Relaxed structures: Mo3Al

In Mo3Al, every Mo atom was replaced by Nb or Ru. Each began in the structure of Mo3Al, and the atoms and the lattice relaxed within its symmetry.

Ru3Al (Immm), relaxed in r2SCAN:
{"group": "Immm", "cell": {"a": 2.904, "b": 4.332, "c": 8.571}, "sites": [["Al", "2d", 0, 0.5, 0], ["Ru", "2b", 0, 0.5, 0.5], ["Ru", "4i", 0, 0, 0.2649]]}

Nb3Al (Immm), held on the lattice of Mo3Al, relaxed in r2SCAN:
{"group": "Immm", "cell": {"a": 3.17, "b": 4.411, "c": 8.791}, "sites": [["Al", "2d", 0, 0.5, 0], ["Nb", "2b", 0, 0.5, 0.5], ["Nb", "4i", 0, 0, 0.2409]]}

Nb3Al (Immm), held on the lattice of Mo3Al, relaxed in PBEsol:
{"group": "Immm", "cell": {"a": 3.147, "b": 4.381, "c": 8.763}, "sites": [["Al", "2d", 0, 0.5, 0], ["Nb", "2b", 0, 0.5, 0.5], ["Nb", "4i", 0, 0, 0.2403]]}
